Relaxed structures: CuIn2

Hydrostatic pressure was applied to CuIn2. The atoms and the lattice relaxed at each pressure.

CuIn2 (Amm2), unstable to distortion according to a learned potential, relaxed in PBEsol (VASP):
{"group": "Amm2", "cell": {"a": 4.214, "b": 3.061, "c": 19.963}, "sites": [["Cu", "2a", 0, 0, 0.2408], ["Cu", "2a", 0, 0, 0.6366], ["In", "2a", 0, 0, 0.8584], ["In", "2b", 0.5, 0, 0.0848], ["In", "2b", 0.5, 0, 0.4481], ["In", "2b", 0.5, 0, 0.7313]]}

CuIn2 (Amm2), at 0.5 GPa, relaxed in PBEsol (VASP):
{"group": "Amm2", "cell": {"a": 4.204, "b": 3.055, "c": 19.871}, "sites": [["Cu", "2a", 0, 0, 0.3638], ["Cu", "2a", 0, 0, 0.7591], ["In", "2a", 0, 0, 0.1413], ["In", "2b", 0.5, 0, 0.2685], ["In", "2b", 0.5, 0, 0.5519], ["In", "2b", 0.5, 0, 0.9154]]}

CuIn2 (Amm2), at 1 GPa, relaxed in PBEsol (VASP):
{"group": "Amm2", "cell": {"a": 4.195, "b": 3.049, "c": 19.787}, "sites": [["Cu", "2a", 0, 0, 0.2409], ["Cu", "2a", 0, 0, 0.6359], ["In", "2a", 0, 0, 0.859], ["In", "2b", 0.5, 0, 0.0844], ["In", "2b", 0.5, 0, 0.4481], ["In", "2b", 0.5, 0, 0.7316]]}

CuIn2 (Amm2), at 1.5 GPa, relaxed in PBEsol (VASP):
{"group": "Amm2", "cell": {"a": 4.187, "b": 3.043, "c": 19.707}, "sites": [["Cu", "2a", 0, 0, 0.241], ["Cu", "2a", 0, 0, 0.6356], ["In", "2a", 0, 0, 0.8593], ["In", "2b", 0.5, 0, 0.0843], ["In", "2b", 0.5, 0, 0.448], ["In", "2b", 0.5, 0, 0.7318]]}

CuIn2 (Amm2), at 2 GPa, relaxed in PBEsol (VASP) (doubtful):
{"group": "Amm2", "cell": {"a": 4.178, "b": 3.038, "c": 19.623}, "sites": [["Cu", "2a", 0, 0, 0.241], ["Cu", "2a", 0, 0, 0.6352], ["In", "2a", 0, 0, 0.8596], ["In", "2b", 0.5, 0, 0.0842], ["In", "2b", 0.5, 0, 0.448], ["In", "2b", 0.5, 0, 0.732]]}
